Computed properties of La2AuAlSe5 (P3m1)

La2AuAlSe5 was built from Y2AuAlTe5 (P3m1; itself made from Ge2Sb2Te5 by substitution) by replacing Te by Se, then replacing Y by La.

How was it computed?
VASP relaxed the cell in rev-vdW-DF2, with PBE PAW potentials (Al, Se, La, Au), a 500 eV cutoff, Gaussian smearing of 0.1 eV.

Computing times, on virtual CPUs of a shared server
Method | k-points | One run
rev-vdW-DF2 (VASP) | 10×10×2 | 2.9 min on 12 CPUs
LAK (VASP) | 10×10×2 | 14 min on 2 CPUs
One run is the wall time to compute the 9-atom cell from scratch, at fixed geometry with those k-points, plus any analysis of its bands, orbitals and charges, which differs between methods.

A machine-learned potential finds that this structure, once disturbed, distorts and gains at least 108 meV per atom.

Where are the atoms?
{"space_group": "P3m1 (No. 156)", "abc_angstrom": [4.272, 4.272, 15.67], "angles": [90, 90, 120], "sites": [["Al", "1b", 0.3333, 0.6667, 0.913], ["La", "1a", 0, 0, 0.6854], ["La", "1a", 0, 0, 0.3016], ["Se", "1a", 0, 0, 0.9797], ["Se", "1c", 0.6667, 0.3333, 0.8124], ["Se", "1b", 0.3333, 0.6667, 0.1738], ["Se", "1b", 0.3333, 0.6667, 0.593], ["Se", "1c", 0.6667, 0.3333, 0.3962], ["Au", "1c", 0.6667, 0.3333, 0.1448]]}

Al has 6 Se at 2.68 to 2.93 Å.

What does the calculation predict?
Method | Formation energy (eV/atom) | Volume per atom (Å³)
rev-vdW-DF2 | −1.120 | 27.52

It has no band gap in rev-vdW-DF2.